Relaxed structures: Be2C

In Be2C, every C atom was replaced by B or Ge. Each began in the structure of Be2C, and the atoms and the lattice relaxed within its symmetry.

Be2C (Fm-3m), relaxed in PBE (VASP):
{"group": "Fm-3m", "cell": {"a": 4.331}, "sites": [["Be", "8c", 0.25, 0.25, 0.25], ["C", "4a", 0, 0, 0]]}

Be2C (Fm-3m), relaxed in r2SCAN (GPAW):
{"group": "Fm-3m", "cell": {"a": 4.343}, "sites": [["Be", "8c", 0.25, 0.25, 0.25], ["C", "4a", 0, 0, 0]]}

Be2B (Fm-3m), relaxed in PBEsol (Quantum ESPRESSO):
{"group": "Fm-3m", "cell": {"a": 4.554}, "sites": [["B", "4a", 0, 0, 0], ["Be", "8c", 0.25, 0.25, 0.25]]}

Be2B (Fm-3m), relaxed in r2SCAN (GPAW):
{"group": "Fm-3m", "cell": {"a": 4.587}, "sites": [["B", "4a", 0, 0, 0], ["Be", "8c", 0.25, 0.25, 0.25]]}

Be2Ge (Fm-3m), unstable to distortion according to a learned potential, relaxed in PBEsol (Quantum ESPRESSO):
{"group": "Fm-3m", "cell": {"a": 5.329}, "sites": [["Be", "8c", 0.25, 0.25, 0.25], ["Ge", "4a", 0, 0, 0]]}

Be2Ge (Fm-3m), unstable to distortion according to a learned potential, relaxed in PBE (VASP):
{"group": "Fm-3m", "cell": {"a": 5.389}, "sites": [["Be", "8c", 0.25, 0.25, 0.25], ["Ge", "4a", 0, 0, 0]]}

Be2Ge (Fm-3m), unstable to distortion according to a learned potential, relaxed in r2SCAN (GPAW):
{"group": "Fm-3m", "cell": {"a": 5.374}, "sites": [["Be", "8c", 0.25, 0.25, 0.25], ["Ge", "4a", 0, 0, 0]]}

Be2B (Fm-3m), held on the lattice of Be2C, relaxed in PBEsol (Quantum ESPRESSO):
{"group": "Fm-3m", "cell": {"a": 4.31}, "sites": [["B", "4a", 0, 0, 0], ["Be", "8c", 0.25, 0.25, 0.25]]}

Be2B (Fm-3m), held on the lattice of Be2C, relaxed in PBE (VASP):
{"group": "Fm-3m", "cell": {"a": 4.331}, "sites": [["B", "4a", 0, 0, 0], ["Be", "8c", 0.25, 0.25, 0.25]]}

Be2B (Fm-3m), held on the lattice of Be2C, relaxed in r2SCAN (GPAW):
{"group": "Fm-3m", "cell": {"a": 4.343}, "sites": [["B", "4a", 0, 0, 0], ["Be", "8c", 0.25, 0.25, 0.25]]}
